Relaxed structures: TiMoN2

The amount of Hf in TiMoN2 was varied, by putting it in place of one Ti atom (site 1 of 3) in cells of 36 and 24 atoms. In each cell the atoms and the lattice relaxed.

Hf substituting for Ti (site 1 of 3) in TiMoN2 (P-6), 11.1% Hf, relaxed in PBEsol (VASP):
{"group": "R3", "cell": {"a": 8.798, "c": 16.685}, "sites": [["Hf", "3a", 0, 0, 0.6666], ["Mo", "9b", 0.0011, 0.3344, 0.8334], ["Mo", "9b", 0.0013, 0.6676, 0.9171], ["Mo", "9b", 0.0016, 0.6678, 0.0829], ["N", "9b", 0.0741, 0.2039, 0.4159], ["N", "9b", 0.0744, 0.2036, 0.2504], ["N", "9b", 0.0746, 0.2037, 0.0831], ["N", "9b", 0.0749, 0.2042, 0.9174], ["N", "9b", 0.0756, 0.2078, 0.5814], ["N", "9b", 0.0761, 0.208, 0.7518], ["Ti", "3a", 0, 0, 0.0004], ["Ti", "3a", 0, 0, 0.1668], ["Ti", "3a", 0, 0, 0.333], ["Ti", "3a", 0, 0, 0.4978], ["Ti", "3a", 0, 0, 0.8355], ["Ti", "9b", 0.0023, 0.3334, 0]]}

Hf substituting for Ti (site 1 of 3) in TiMoN2 (P-6), 16.7% Hf, relaxed in PBEsol (VASP):
{"group": "P-6", "cell": {"a": 5.089, "c": 11.153}, "sites": [["Hf", "1a", 0, 0, 0], ["Mo", "2h", "1/3", "2/3", 0.2525], ["Mo", "2i", "2/3", "1/3", 0.1276], ["Mo", "2i", "2/3", "1/3", 0.3769], ["N", "6l", 0.0544, 0.3336, 0.3768], ["N", "6l", 0.0563, 0.3391, 0.1286], ["Ti", "1b", 0, 0, 0.5], ["Ti", "1c", "1/3", "2/3", 0], ["Ti", "1d", "1/3", "2/3", 0.5], ["Ti", "2g", 0, 0, 0.2538]]}
